Crystal record: Tb2Gd2Ni3 (P-3)

The starting structure is that of Tb4Co3 (P-3), with the Tb on one of its sites replaced by Gd, and Co replaced by Ni.

Method
VASP relaxed the atoms and the lattice in PBE+U, with PBE PAW potentials (Ni_pv, Gd, Tb_3), a 520 eV cutoff, Gaussian smearing of 0.1 eV, U = 6 eV on Gd f and 3×3×7 k-points along the computed cell's own vectors. The spins are collinear and spin–orbit coupling is left out, so no moment has an orbital part. An atom's moment is the part within a sphere round it, so the atoms' moments needn't add up to the cell's. In a test, a search of spin orders like the one below ended with antiparallel spins for three in four known antiferromagnets, and with parallel ones for seven in eight ferromagnets.

Computing times, on virtual CPUs of a shared server
Method | k-points | Work | Runs | Total CPU time
PBE+U (VASP) | 3×3×7 | 1 cell of 21 atoms, relaxed | 5 | 110 h
A total includes any relaxation, mostly from another method's geometry, and further runs for band edges, spin states, other properties or references, whose cells and meshes can differ.

The 4f electrons of Tb are frozen in the core, as in Tb³⁺, so no computed moment includes theirs. By Hund's rules the free ion has 9 μB, from spin and orbit together, and a crystal's field can lower that. The PBE+U formation energy is against the pure elements, each relaxed by the same method, and has no fitted corrections. In a test on known compounds, such values lay typically 0.05 eV per atom from measured enthalpies, and over 0.18 in one case of ten. It doesn't show whether the crystal is stable against other compounds.

Results
Net spin moment of the 21-atom cell, without the 4f electrons of Tb: PBE+U gives 44.82 μB
Formation energy: PBE+U gives −0.290 eV/atom
Volume: PBE+U gives 22.03 Å³ per atom

In PBE+U the state given has parallel spins, and no gap or one of under 0.1 eV. Its spins started with sizes of 1.5 μB on Ni and 7 μB on Gd. The crystal was first relaxed from a start with the spin of Gd opposed to those of the 3d metals, and two other patterns of signs were then tried at that geometry. The first state is the one given. The nearest other had antiparallel spins that cancel, and lay 15 meV per atom of Gd above it. An order that wasn't tried may lie lower. The relaxation kept the symmetry of the atoms and their starting spins. Any distortions of under 0.02 Å were then averaged out.

Structure
The crystal is trigonal (P-3). Its 21-atom cell in POSCAR format:
Tb2Gd2Ni3
1.0
11.5676 0 0
-5.7838 10.0178 0
0 0 3.9918
Ni Gd Tb
9 6 6
Direct
0.3333 0.6667 0.7514
0.6667 0.3333 0.2486
0.276 0.8451 0.7483
0.1549 0.4309 0.7483
0.5691 0.724 0.7483
0.724 0.1549 0.2517
0.8451 0.5691 0.2517
0.4309 0.276 0.2517
0 0 0.5
0.6232 0.4854 0.7485
0.5146 0.1378 0.7485
0.8622 0.3768 0.7485
0.3768 0.5146 0.2515
0.4854 0.8622 0.2515
0.1378 0.6232 0.2515
0.7794 0.0225 0.7509
0.9775 0.7568 0.7509
0.2432 0.2206 0.7509
0.2206 0.9775 0.2491
0.0225 0.2432 0.2491
0.7568 0.7794 0.2491

Spin moments in μB, without the 4f electrons of Tb, in the same order of atoms:
PBE+U: −0.09 −0.09 −0.06 −0.06 −0.06 −0.06 −0.06 −0.06 0.01 7.00 7.00 7.00 7.00 7.00 7.00 0.06 0.06 0.06 0.06 0.06 0.06